Relaxed structures: ZnMn2SnO6

One point defect at a time was put into ZnMn2SnO6: Mn vacancy (site 1 of 2); Mn-on-Sn antisite. The perfect cell has 40 atoms. Its lattice was held, and the atoms relaxed.

ZnMn2SnO6 (R3), spin-polarized, relaxed in r2SCAN+rVV10:
{"group": "R3", "cell": {"a": 5.146, "c": 13.949}, "sites": [["Mn", "3a", 0, 0, 0.2771], ["Mn", "3a", 0, 0, 0.7872], ["O", "9b", 0.0058, 0.2978, 0.8761], ["O", "9b", 0.0076, 0.6348, 0.0494], ["Sn", "3a", 0, 0, 0.4831], ["Zn", "3a", 0, 0, 0.9994]]}

A neutral Mn vacancy (site 1 of 2) in ZnMn2SnO6 (R3), 40-atom cell, spin-polarized, relaxed in r2SCAN:
{"group": "R3", "cell": {"a": 10.313, "c": 14.019}, "sites": [["Mn", "3a", 0, 0, 0.2747], ["Mn", "9b", 0.0012, 0.4986, 0.2844], ["Mn", "9b", 0.0051, 0.5025, 0.7861], ["O", "9b", 0.0156, 0.8332, 0.2071], ["O", "9b", 0.0174, 0.3401, 0.2079], ["O", "9b", 0.0208, 0.6756, 0.7165], ["O", "9b", 0.0289, 0.1924, 0.7031], ["O", "9b", 0.1519, 0.4805, 0.7162], ["O", "9b", 0.1573, 0.6784, 0.2095], ["O", "9b", 0.1628, 0.0202, 0.3828], ["O", "9b", 0.1702, 0.1495, 0.8882], ["Sn", "3a", 0, 0, 0.4857], ["Sn", "9b", 0.0223, 0.5131, 0.4854], ["Zn", "3a", 0, 0, 0.9812], ["Zn", "9b", 0.0009, 0.4993, 0.0011]]}

A neutral Mn vacancy (site 1 of 2) in ZnMn2SnO6 (R3), 40-atom cell, spin-polarized, relaxed in PBEsol:
{"group": "R3", "cell": {"a": 10.295, "c": 13.882}, "sites": [["Mn", "3a", 0, 0, 0.277], ["Mn", "9b", 0.0018, 0.4984, 0.2849], ["Mn", "9b", 0.0053, 0.5028, 0.785], ["O", "9b", 0.0159, 0.8374, 0.208], ["O", "9b", 0.0197, 0.3442, 0.2085], ["O", "9b", 0.0227, 0.6773, 0.7152], ["O", "9b", 0.0279, 0.1909, 0.7031], ["O", "9b", 0.1508, 0.4786, 0.7144], ["O", "9b", 0.1534, 0.6758, 0.2098], ["O", "9b", 0.1614, 0.0208, 0.3807], ["O", "9b", 0.1705, 0.1475, 0.8885], ["Sn", "3a", 0, 0, 0.4878], ["Sn", "9b", 0.022, 0.5122, 0.4871], ["Zn", "3a", 0, 0, 0.9827], ["Zn", "9b", 0.0016, 0.5001, 0.0012]]}

A neutral Mn vacancy (site 1 of 2) in ZnMn2SnO6 (R3), 40-atom cell, spin-polarized, relaxed in r2SCAN+rVV10:
{"group": "R3", "cell": {"a": 10.291, "c": 13.949}, "sites": [["Mn", "3a", 0, 0, 0.2748], ["Mn", "9b", 0.0015, 0.4985, 0.2845], ["Mn", "9b", 0.0052, 0.5028, 0.7859], ["O", "9b", 0.0152, 0.8332, 0.2072], ["O", "9b", 0.018, 0.3406, 0.2084], ["O", "9b", 0.0213, 0.676, 0.7159], ["O", "9b", 0.0284, 0.1911, 0.7034], ["O", "9b", 0.1518, 0.48, 0.7157], ["O", "9b", 0.1564, 0.6776, 0.2095], ["O", "9b", 0.1628, 0.0203, 0.3825], ["O", "9b", 0.1701, 0.148, 0.8877], ["Sn", "3a", 0, 0, 0.4862], ["Sn", "9b", 0.023, 0.5132, 0.4859], ["Zn", "3a", 0, 0, 0.9819], ["Zn", "9b", 0.001, 0.4995, 0.0014]]}

A neutral Mn-on-Sn antisite in ZnMn2SnO6 (R3), 40-atom cell, spin-polarized, relaxed in r2SCAN:
{"group": "R3", "cell": {"a": 10.313, "c": 14.019}, "sites": [["Mn", "3a", 0, 0, 0.2734], ["Mn", "3a", 0, 0, 0.4712], ["Mn", "3a", 0, 0, 0.7893], ["Mn", "9b", 0.0074, 0.5064, 0.2748], ["Mn", "9b", 0.1691, 0.8279, 0.1221], ["O", "9b", 0.0175, 0.1694, 0.7181], ["O", "9b", 0.0179, 0.6712, 0.7167], ["O", "9b", 0.0227, 0.8296, 0.2113], ["O", "9b", 0.023, 0.3367, 0.2111], ["O", "9b", 0.1486, 0.481, 0.7191], ["O", "9b", 0.149, 0.1469, 0.8764], ["O", "9b", 0.1572, 0.0154, 0.3842], ["O", "9b", 0.1684, 0.1564, 0.5342], ["Sn", "9b", 0.1654, 0.334, 0.8158], ["Zn", "3a", 0, 0, 0.0009], ["Zn", "9b", 0.0029, 0.4996, 0.002]]}

A neutral Mn-on-Sn antisite in ZnMn2SnO6 (R3), 40-atom cell, spin-polarized, relaxed in PBEsol:
{"group": "R3", "cell": {"a": 10.295, "c": 13.882}, "sites": [["Mn", "3a", 0, 0, 0.2769], ["Mn", "3a", 0, 0, 0.4734], ["Mn", "3a", 0, 0, 0.7882], ["Mn", "9b", 0.0074, 0.5062, 0.2775], ["Mn", "9b", 0.1691, 0.8279, 0.121], ["O", "9b", 0.0199, 0.1711, 0.716], ["O", "9b", 0.0202, 0.6732, 0.7141], ["O", "9b", 0.0238, 0.8356, 0.2116], ["O", "9b", 0.0239, 0.3416, 0.2118], ["O", "9b", 0.1476, 0.4785, 0.7169], ["O", "9b", 0.1535, 0.1459, 0.877], ["O", "9b", 0.1559, 0.0161, 0.3824], ["O", "9b", 0.1686, 0.1606, 0.5347], ["Sn", "9b", 0.1655, 0.3341, 0.8185], ["Zn", "3a", 0, 0, 0.0019], ["Zn", "9b", 0.0027, 0.4993, 0.0025]]}

A neutral Mn-on-Sn antisite in ZnMn2SnO6 (R3), 40-atom cell, spin-polarized, relaxed in r2SCAN+rVV10:
{"group": "R3", "cell": {"a": 10.291, "c": 13.949}, "sites": [["Mn", "3a", 0, 0, 0.2736], ["Mn", "3a", 0, 0, 0.4715], ["Mn", "3a", 0, 0, 0.789], ["Mn", "9b", 0.0073, 0.5064, 0.2752], ["Mn", "9b", 0.1692, 0.828, 0.1218], ["O", "9b", 0.0177, 0.1695, 0.7177], ["O", "9b", 0.0181, 0.6713, 0.7163], ["O", "9b", 0.0229, 0.8302, 0.2115], ["O", "9b", 0.0231, 0.3371, 0.2113], ["O", "9b", 0.1485, 0.4807, 0.7186], ["O", "9b", 0.1494, 0.1466, 0.8767], ["O", "9b", 0.1572, 0.0152, 0.3839], ["O", "9b", 0.1686, 0.1566, 0.5347], ["Sn", "9b", 0.1654, 0.334, 0.8164], ["Zn", "3a", 0, 0, 0.0009], ["Zn", "9b", 0.0026, 0.4994, 0.0019]]}
